Relaxed structures: Zr2InSn

In Zr2InSn, one In atom in 8 was replaced by Cd, Tl or Pb. All runs used one cell of 32 atoms, in which the atoms and the lattice relaxed.

Zr2InSn (P4/mmm), relaxed in r2SCAN:
{"group": "P4/mmm", "cell": {"a": 4.488, "c": 4.38}, "sites": [["In", "1a", 0, 0, 0], ["Sn", "1c", 0.5, 0.5, 0], ["Zr", "2e", 0, 0.5, 0.5]]}

Zr2InSn (P4/mmm), relaxed in PBEsol:
{"group": "P4/mmm", "cell": {"a": 4.45, "c": 4.319}, "sites": [["In", "1a", 0, 0, 0], ["Sn", "1c", 0.5, 0.5, 0], ["Zr", "2e", 0, 0.5, 0.5]]}

Zr2InSn (P4/mmm), relaxed in r2SCAN+rVV10:
{"group": "P4/mmm", "cell": {"a": 4.471, "c": 4.361}, "sites": [["In", "1a", 0, 0, 0], ["Sn", "1c", 0.5, 0.5, 0], ["Zr", "2e", 0, 0.5, 0.5]]}

Cd substituting for In in Zr2InSn (P4/mmm), 1 in 8, relaxed in r2SCAN:
{"group": "I4/mmm", "cell": {"a": 8.963, "c": 17.522}, "sites": [["Cd", "2a", 0, 0, 0], ["In", "2b", 0, 0, 0.5], ["In", "4c", 0, 0.5, 0], ["In", "4d", 0, 0.5, 0.25], ["In", "4e", 0, 0, 0.2502], ["Sn", "8f", 0.25, 0.25, 0.25], ["Sn", "8h", 0.2472, 0.2472, 0], ["Zr", "16n", 0, 0.2498, 0.3755], ["Zr", "16n", 0, 0.25, 0.1252]]}

Cd substituting for In in Zr2InSn (P4/mmm), 1 in 8, relaxed in PBEsol:
{"group": "I4/mmm", "cell": {"a": 8.885, "c": 17.287}, "sites": [["Cd", "2a", 0, 0, 0], ["In", "2b", 0, 0, 0.5], ["In", "4c", 0, 0.5, 0], ["In", "4d", 0, 0.5, 0.25], ["In", "4e", 0, 0, 0.2502], ["Sn", "8f", 0.25, 0.25, 0.25], ["Sn", "8h", 0.2472, 0.2472, 0], ["Zr", "16n", 0, 0.2499, 0.1252], ["Zr", "16n", 0, 0.2499, 0.3755]]}

Tl substituting for In in Zr2InSn (P4/mmm), 1 in 8, relaxed in r2SCAN:
{"group": "I4/mmm", "cell": {"a": 8.993, "c": 17.496}, "sites": [["In", "2b", 0, 0, 0.5], ["In", "4c", 0, 0.5, 0], ["In", "4d", 0, 0.5, 0.25], ["In", "4e", 0, 0, 0.2495], ["Sn", "8f", 0.25, 0.25, 0.25], ["Sn", "8h", 0.2481, 0.2481, 0.5], ["Tl", "2a", 0, 0, 0], ["Zr", "16n", 0, 0.2498, 0.3744], ["Zr", "16n", 0, 0.2506, 0.1251]]}

Tl substituting for In in Zr2InSn (P4/mmm), 1 in 8, relaxed in PBEsol:
{"group": "I4/mmm", "cell": {"a": 8.916, "c": 17.256}, "sites": [["In", "2b", 0, 0, 0.5], ["In", "4c", 0, 0.5, 0], ["In", "4d", 0, 0.5, 0.25], ["In", "4e", 0, 0, 0.2495], ["Sn", "8f", 0.25, 0.25, 0.25], ["Sn", "8h", 0.2482, 0.2482, 0.5], ["Tl", "2a", 0, 0, 0], ["Zr", "16n", 0, 0.2498, 0.3744], ["Zr", "16n", 0, 0.2506, 0.1251]]}

Pb substituting for In in Zr2InSn (P4/mmm), 1 in 8, relaxed in r2SCAN:
{"group": "I4/mmm", "cell": {"a": 9.009, "c": 17.488}, "sites": [["In", "2b", 0, 0, 0.5], ["In", "4c", 0, 0.5, 0], ["In", "4d", 0, 0.5, 0.25], ["In", "4e", 0, 0, 0.249], ["Pb", "2a", 0, 0, 0], ["Sn", "8f", 0.25, 0.25, 0.25], ["Sn", "8h", 0.2455, 0.2455, 0.5], ["Zr", "16n", 0, 0.2498, 0.3738], ["Zr", "16n", 0, 0.2515, 0.1252]]}

Pb substituting for In in Zr2InSn (P4/mmm), 1 in 8, relaxed in PBEsol:
{"group": "I4/mmm", "cell": {"a": 8.931, "c": 17.251}, "sites": [["In", "2b", 0, 0, 0.5], ["In", "4c", 0, 0.5, 0], ["In", "4d", 0, 0.5, 0.25], ["In", "4e", 0, 0, 0.2489], ["Pb", "2a", 0, 0, 0], ["Sn", "8f", 0.25, 0.25, 0.25], ["Sn", "8h", 0.2456, 0.2456, 0.5], ["Zr", "16n", 0, 0.2497, 0.3738], ["Zr", "16n", 0, 0.2517, 0.1252]]}

Pb substituting for In in Zr2InSn (P4/mmm), 1 in 8, relaxed in r2SCAN+rVV10:
{"group": "I4/mmm", "cell": {"a": 8.978, "c": 17.41}, "sites": [["In", "2b", 0, 0, 0.5], ["In", "4c", 0, 0.5, 0], ["In", "4d", 0, 0.5, 0.25], ["In", "4e", 0, 0, 0.249], ["Pb", "2a", 0, 0, 0], ["Sn", "8f", 0.25, 0.25, 0.25], ["Sn", "8h", 0.2455, 0.2455, 0.5], ["Zr", "16n", 0, 0.2497, 0.3738], ["Zr", "16n", 0, 0.2515, 0.1251]]}
